Ta5NbN6 (I4/mmm)

This crystal was built from NbO (Pm-3m) by replacing O by N, then replacing 83.3% of the Nb by Ta in an ordered pattern.

Method
Structure relaxed by r2SCAN in a DFT program. Relaxed separately: the hybrid HSE06, PBEsol and the machine-learned potential PET-OMAD-S.

Computing times, on virtual CPUs of a shared AMD EPYC server
Method | k-points | One run
r2SCAN | 8×8×8 | 82 s on 1 CPU
PBEsol | 8×8×8 | 50 s on 1 CPU
r2SCAN+SOC | 8×8×8 | 90 s on 2 CPUs
HSE06 | 8×8×8 | 95 s on 12 CPUs
PET-OMAD-S | n/a | under 1 s on 1 CPU
One run is the wall time to compute the 12-atom cell from scratch, at fixed geometry with those k-points, plus any analysis of its bands, orbitals and charges, which differs between methods.

HSE06 tends to make a metal's bands too wide and its moments too large, so a GGA is often nearer to measurement. The density of states is a broadened average over interpolated bands, and can be 20% or more from the value at the Fermi level itself.

Properties
Property | r2SCAN | HSE06 | PBEsol | PET-OMAD-S
Formation energy (eV/atom) | −0.818 | −0.708 | −0.811 | −0.912
Volume per atom (Å³) | 12.64 | 12.57 | 12.47 | 12.42
Bulk modulus (GPa) | n/a | n/a | 291 | 288
Density of states within 0.4 eV of E_F (states/eV per atom) | 0.63 | 0.42 | 0.66 | n/a
Shear modulus (GPa) | n/a | n/a | 76 | 168
Debye temperature from elasticity (K) | n/a | n/a | 365 | 533

It has no band gap in r2SCAN, and the states at the Fermi level are mainly Ta d and N p. It has none in HSE06 either.

Stability
At 0 K, r2SCAN finds it unstable, with imaginary vibration at the zone centre (down to 117i cm⁻¹).

Structure
{"space_group": "I4/mmm (No. 139)", "abc_angstrom": [6.027, 6.027, 8.351], "angles": [90, 90, 90], "sites": [["N", "8h", 0.2486, 0.2486, 0], ["N", "4d", 0, 0.5, 0.25], ["Ta", "8f", 0.25, 0.25, 0.25], ["Ta", "2a", 0, 0, 0], ["Nb", "2b", 0, 0, 0.5]]}